Crystal record: Cs2Tl3Cl5 (C2/m)

The starting structure is a calculated one from the Alexandria database (agm005597057).

How was it computed?
Structure relaxed by HSE06 in a DFT program. Relaxed separately: r2SCAN, the machine-learned potential MACE-MPA-0 and PBEsol.

Computing times, on virtual CPUs of a shared Intel Xeon server
Method | k-points | One run
HSE06 | 5×5×5 | 1.7 min on 6 CPUs
PBEsol | 5×5×5 | 2.3 min on 1 CPU
r2SCAN | 5×5×5 | 2 min on 2 CPUs
HSEsol | 3×3×3 | 68 s on 2 CPUs
MACE-MPA-0 | n/a | under 1 s on 1 CPU
One run is the wall time to compute the 10-atom cell from scratch, at fixed geometry with those k-points, plus any analysis of its bands, orbitals and charges, which differs between methods.

Spin-orbit coupling is left out of the properties listed below, though the crystal holds Tl.

What does the calculation predict?
Property | HSE06 | r2SCAN | MACE-MPA-0 | PBEsol
Band gap (eV) | 3.96 | 3.32 | n/a | 2.87
Formation energy (eV/atom) | −1.467 | −1.589 | −1.490 | −1.380
Volume per atom (Å³) | 38.60 | 37.23 | 39.24 | 35.61
Bulk modulus (GPa) | n/a | n/a | 14 | 16
Harmonic-mean electron mass (m_e) | n/a | 0.861 | n/a | 0.803
Shear modulus (GPa) | n/a | n/a | 5 | 4
Debye temperature from elasticity (K) | n/a | n/a | 106 | 90
Highest TO phonon at Γ (cm⁻¹) | n/a | n/a | 165 | 153

In HSE06 the gap is direct.

What is known of its stability?
At 0 K, PBEsol finds no imaginary vibration at the zone centre.

Where are the atoms?
The crystal is monoclinic (C2/m). Its primitive cell in extended XYZ format, in Å:
10
Lattice="0 -4.6862 0 -8.4071 2.3431 0.0063 -1.3441 2.3431 -9.7959" pbc="T T T"
Cl -4.876 0 -4.895
Cl -8.487 0 -6.817
Cl -1.264 0 -2.972
Cl -3.527 0 -8.942
Cl -6.225 0 -0.848
Cs -3.892 -2.343 -2.281
Cs -5.859 2.343 -7.508
Tl 0 0 0
Tl -7.689 0 -3.632
Tl -2.062 0 -6.157

Cs has 7 Cl at 3.57 to 3.65 Å.